Relaxed structures: NbSn3Se8

A uniaxial stress strained NbSn3Se8 along [11-20]. Positive strain is tensile. The atoms and the rest of the lattice relaxed, so that the only stress is the imposed one.

NbSn3Se8 (P-6m2), -2.4% uniaxial strain along [11-20], relaxed in PBE+D3(BJ):
{"group": "Amm2", "cell": {"a": 23.662, "b": 3.624, "c": 6.471}, "sites": [["Nb", "2b", 0.5, 0, 0.3328], ["Se", "4c", 0.0745, 0, 0.6715], ["Se", "4c", 0.1738, 0, 0.3364], ["Se", "4c", 0.3225, 0, 0.3284], ["Se", "4c", 0.4334, 0, 0.664], ["Sn", "2a", 0, 0, 0.3414], ["Sn", "4c", 0.2491, 0, 0.6626]]}

NbSn3Se8 (P-6m2), -1.2% uniaxial strain along [11-20], relaxed in PBE+D3(BJ):
{"group": "Amm2", "cell": {"a": 23.571, "b": 3.668, "c": 6.452}, "sites": [["Nb", "2b", 0.5, 0, 0.3337], ["Se", "4c", 0.0746, 0, 0.6678], ["Se", "4c", 0.1736, 0, 0.334], ["Se", "4c", 0.3226, 0, 0.3323], ["Se", "4c", 0.4334, 0, 0.6659], ["Sn", "2a", 0, 0, 0.336], ["Sn", "4c", 0.2491, 0, 0.6651]]}

NbSn3Se8 (P-6m2), +1.2% uniaxial strain along [11-20], relaxed in PBE+D3(BJ):
{"group": "Amm2", "cell": {"a": 23.422, "b": 3.757, "c": 6.408}, "sites": [["Nb", "2b", 0.5, 0, 0.6674], ["Se", "4c", 0.0747, 0, 0.3349], ["Se", "4c", 0.1736, 0, 0.6663], ["Se", "4c", 0.323, 0, 0.6659], ["Se", "4c", 0.4335, 0, 0.3329], ["Sn", "2a", 0, 0, 0.6695], ["Sn", "4c", 0.2493, 0, 0.3316]]}

NbSn3Se8 (P-6m2), +2.4% uniaxial strain along [11-20], relaxed in PBE+D3(BJ):
{"group": "Amm2", "cell": {"a": 23.371, "b": 3.802, "c": 6.405}, "sites": [["Nb", "2b", 0.5, 0, 0.658], ["Se", "4c", 0.0772, 0, 0.3995], ["Se", "4c", 0.1682, 0, 0.6366], ["Se", "4c", 0.3203, 0, 0.6423], ["Se", "4c", 0.4334, 0, 0.3217], ["Sn", "2a", 0, 0, 0.7269], ["Sn", "4c", 0.2483, 0, 0.3076]]}

NbSn3Se8 (P-6m2), +2.4% uniaxial strain along [11-20], other dimensions held, relaxed in PBE+D3(BJ):
{"group": "Amm2", "cell": {"a": 23.493, "b": 3.802, "c": 6.431}, "sites": [["Nb", "2b", 0.5, 0, 0.6697], ["Se", "4c", 0.0772, 0, 0.3973], ["Se", "4c", 0.1674, 0, 0.6294], ["Se", "4c", 0.3191, 0, 0.6393], ["Se", "4c", 0.4336, 0, 0.3333], ["Sn", "2a", 0, 0, 0.7233], ["Sn", "4c", 0.2477, 0, 0.3042]]}
